Relaxed structures: CdSe

One point defect at a time was put into CdSe: Se vacancy; Cd vacancy; F interstitial. The perfect cell has 36 atoms. Its lattice was held, and the atoms relaxed.

A neutral Se vacancy in CdSe (P63mc), 36-atom cell, relaxed in PBEsol (Quantum ESPRESSO):
35
Lattice="0 7.4599 7.0301 -6.4605 3.73 -7.0301 -6.4605 -3.73 7.0301" pbc="T T T"
Se -8.622 2.482 -4.451
Se -4.338 2.531 -4.279
Se -6.438 6.167 -4.279
Cd -4.558 4.828 -2.83
Se -10.86 1.19 -0.877
Se -6.533 1.317 -0.93
Se -8.586 4.874 -0.93
Se -2.304 1.376 -0.803
Se -6.421 8.506 -0.803
Cd -4.512 3.018 -0.352
Cd -6.102 5.773 -0.352
Cd -8.741 2.413 0.112
Se -4.361 2.545 2.383
Se -6.437 6.141 2.383
Se -6.457 -1.21 2.636
Se -10.737 6.203 2.636
Se -2.115 6.239 2.712
Se -8.861 2.344 2.806
Cd -6.499 1.341 3.408
Cd -2.259 1.266 3.427
Cd -8.549 4.891 3.408
Cd -6.493 8.6 3.427
Cd -4.36 4.943 3.463
Se -6.363 1.211 6.107
Se -4.296 4.98 6.1
Se -8.593 5.074 6.107
Cd -4.188 2.489 7.022
Cd -2.123 6.234 6.961
Cd -6.399 6.318 7.022
Cd -6.514 -1.279 7.116
Cd -10.825 6.188 7.116
Cd -8.047 2.814 7.224
Cd -4.303 4.975 10.527
Cd -6.407 1.22 10.623
Cd -8.607 5.031 10.623

A neutral F interstitial in CdSe (P63mc), 36-atom cell, relaxed in PBEsol (Quantum ESPRESSO):
{"group": "R3m", "cell": {"a": 12.921, "c": 21.09}, "sites": [["Cd", "9b", 0.0988, 0.1976, 0.1713], ["Cd", "9b", 0.1081, 0.2162, 0.4977], ["Cd", "9b", 0.1102, 0.2203, 0.8337], ["Cd", "9b", 0.2191, 0.1095, 0.3371], ["Cd", "9b", 0.2191, 0.1096, 0.6685], ["Cd", "9b", 0.2214, 0.4429, 0.6629], ["F", "3a", 0, 0, 0.2078], ["Se", "9b", 0.1073, 0.5537, 0.9631], ["Se", "9b", 0.1081, 0.5541, 0.6251], ["Se", "9b", 0.1099, 0.2198, 0.6236], ["Se", "9b", 0.2167, 0.4333, 0.1286], ["Se", "9b", 0.2178, 0.4357, 0.787], ["Se", "9b", 0.2215, 0.443, 0.4601]]}
